Relaxed structures: HgGeO3

Hydrostatic pressure was applied to HgGeO3. The atoms and the lattice relaxed at each pressure.

HgGeO3 (R32), at 3 GPa, relaxed in PBEsol (VASP):
{"group": "R32", "cell": {"a": 5.477, "c": 13.338}, "sites": [["Ge", "6c", 0, 0, 0.1054], ["Hg", "6c", 0, 0, 0.3801], ["O", "9d", 0, 0.7499, 0], ["O", "9e", 0, 0.3732, 0.5]]}

HgGeO3 (R32), at 6 GPa, relaxed in PBEsol (VASP):
{"group": "R32", "cell": {"a": 5.454, "c": 13.23}, "sites": [["Ge", "6c", 0, 0, 0.1057], ["Hg", "6c", 0, 0, 0.38], ["O", "9d", 0, 0.7497, 0], ["O", "9e", 0, 0.3723, 0.5]]}

HgGeO3 (R32), at 12 GPa, relaxed in PBEsol (VASP):
{"group": "R32", "cell": {"a": 5.415, "c": 13.027}, "sites": [["Ge", "6c", 0, 0, 0.1063], ["Hg", "6c", 0, 0, 0.3795], ["O", "9d", 0, 0.7494, 0], ["O", "9e", 0, 0.3705, 0.5]]}
